Relaxed structures: MnPt

Biaxial strain was applied to MnPt in the (001) plane. Positive strain is tensile. The atoms and the rest of the lattice relaxed, so that the only stress is the imposed one.

MnPt (P4/mmm), spin-polarized, relaxed in PBE (CP2K) (doubtful: the run may have ended in a false, metastable or unconverged electronic or spin state):
{"group": "P4/mmm", "cell": {"a": 2.824, "c": 3.735}, "sites": [["Mn", "1a", 0, 0, 0], ["Pt", "1d", 0.5, 0.5, 0.5]]}

MnPt (P4/mmm), +1% biaxial strain in the (001) plane, spin-polarized, relaxed in PBEsol (VASP) (doubtful: the run may have ended in a false, metastable or unconverged electronic or spin state):
{"group": "P4/mmm", "cell": {"a": 2.771, "c": 3.653}, "sites": [["Mn", "1a", 0, 0, 0], ["Pt", "1d", 0.5, 0.5, 0.5]]}

MnPt (P4/mmm), +1% biaxial strain in the (001) plane, spin-polarized, relaxed in PBE (CP2K) (doubtful: the run may have ended in a false, metastable or unconverged electronic or spin state):
{"group": "P4/mmm", "cell": {"a": 2.852, "c": 3.693}, "sites": [["Mn", "1a", 0, 0, 0], ["Pt", "1d", 0.5, 0.5, 0.5]]}

MnPt (P4/mmm), +2% biaxial strain in the (001) plane, spin-polarized, relaxed in PBEsol (VASP) (doubtful: the run may have ended in a false, metastable or unconverged electronic or spin state):
{"group": "P4/mmm", "cell": {"a": 2.798, "c": 3.612}, "sites": [["Mn", "1a", 0, 0, 0], ["Pt", "1d", 0.5, 0.5, 0.5]]}

MnPt (P4/mmm), +2% biaxial strain in the (001) plane, spin-polarized, relaxed in PBE (CP2K) (doubtful: the run may have ended in a false, metastable or unconverged electronic or spin state):
{"group": "P4/mmm", "cell": {"a": 2.88, "c": 3.651}, "sites": [["Mn", "1a", 0, 0, 0], ["Pt", "1d", 0.5, 0.5, 0.5]]}

MnPt (P4/mmm), +3% biaxial strain in the (001) plane, spin-polarized, relaxed in PBEsol (VASP) (doubtful: the run may have ended in a false, metastable or unconverged electronic or spin state):
{"group": "P4/mmm", "cell": {"a": 2.826, "c": 3.571}, "sites": [["Mn", "1a", 0, 0, 0], ["Pt", "1d", 0.5, 0.5, 0.5]]}

MnPt (P4/mmm), +3% biaxial strain in the (001) plane, spin-polarized, relaxed in PBE (CP2K) (doubtful: the run may have ended in a false, metastable or unconverged electronic or spin state):
{"group": "P4/mmm", "cell": {"a": 2.908, "c": 3.607}, "sites": [["Mn", "1a", 0, 0, 0], ["Pt", "1d", 0.5, 0.5, 0.5]]}

MnPt (P4/mmm), +3% biaxial strain in the (001) plane, other dimensions held, spin-polarized, relaxed in PBEsol (VASP) (doubtful: the run may have ended in a false, metastable or unconverged electronic or spin state):
{"group": "P4/mmm", "cell": {"a": 2.826, "c": 3.692}, "sites": [["Mn", "1a", 0, 0, 0], ["Pt", "1d", 0.5, 0.5, 0.5]]}

MnPt (P4/mmm), +3% biaxial strain in the (001) plane, other dimensions held, spin-polarized, relaxed in PBE (CP2K) (doubtful: the run may have ended in a false, metastable or unconverged electronic or spin state):
{"group": "P4/mmm", "cell": {"a": 2.908, "c": 3.735}, "sites": [["Mn", "1a", 0, 0, 0], ["Pt", "1d", 0.5, 0.5, 0.5]]}
